YCrRh6 (P4/mmm)

This crystal was derived from YCrPt6 (P4/mmm) by replacing Pt by Rh.

We optimised the atoms and lattice with plane-wave PBEsol in VASP, keeping the symmetry. We then ran the hybrid HSE06 (our DFT code) on the result. For comparison we relaxed it with the machine-learned potential PET-OMat-S and r2SCAN (our DFT code).

Computing times, on virtual CPUs of a shared AMD EPYC server
Method | k-points | One run
PBEsol (VASP) | 10×10×5 | not given
r2SCAN (our DFT code) | 10×10×5 | 48 s on 1 CPU
HSE06 (our DFT code) | 8×8×4 | 61 s on 6 CPUs
HSE12s (our DFT code) | 8×8×4 | 82 s on 6 CPUs
PET-OMat-S | n/a | under 1 s on 1 CPU
PBEsol+DMFT (w2dynamics) | 10×10×6 | not given
One run is the wall time to compute the 8-atom cell from scratch, at fixed geometry with those k-points, plus any analysis of its bands, orbitals and charges, which differs between methods. DMFT's k-points and times are for primitive cells, which can have fewer atoms, and one run covers its bands and all the iterations of its loop.

The properties listed below are for a state with no moment on Cr. HSE06 tends to make a metal's bands too wide and its moments too large, so a GGA is often nearer to measurement. The density of states is a broadened average over interpolated bands, and can be 20% or more from the value at the Fermi level itself.

{"space_group": "P4/mmm (No. 123)", "abc_angstrom": [3.847, 3.847, 7.778], "angles": [90, 90, 90], "sites": [["Cr", "1b", 0, 0, 0.5], ["Y", "1a", 0, 0, 0], ["Rh", "1c", 0.5, 0.5, 0], ["Rh", "1d", 0.5, 0.5, 0.5], ["Rh", "4i", 0, 0.5, 0.2756]]}

At 0 K, PBEsol in our DFT code finds no imaginary vibration at the zone centre, though PET-OMat-S finds it unstable, with imaginary vibration in a supercell of 32 atoms (down to 25i cm⁻¹).

Property | Method and value
Formation energy (eV/atom) | PBEsol gives −0.277, PET-OMat-S gives −0.288, r2SCAN gives −0.267
Volume per atom (Å³) | PBEsol gives 14.39, PET-OMat-S gives 15.00, r2SCAN gives 14.68
Bulk modulus (GPa) | PET-OMat-S gives 178
Density of states at E_F (states/eV per atom) | PBEsol gives 0.86, HSE06 gives 0.52, r2SCAN gives 0.81
Shear modulus (GPa) | PET-OMat-S gives 94
Debye temperature from elasticity (K) | PET-OMat-S gives 403
Highest phonon at Γ (cm⁻¹) | PET-OMat-S gives 227

It has no band gap in PBEsol, and the states at the Fermi level are mainly Rh d and Cr d. It has none in HSE06 or HSE12s either. LDA in our DFT code disagrees on the bulk modulus, giving 240 GPa. Dynamical mean-field theory (PBEsol+DMFT in w2dynamics; U = 4.5 eV and J = 0.7 eV on Cr d; U = 4.5 eV and J = 0.67 eV on Rh d) describes the paramagnet at 600 K. Such results depend on U and J. The paramagnet is a Fermi liquid. It has a mass enhancement of 1.3 and unscreened d moments of up to 0.8 μB.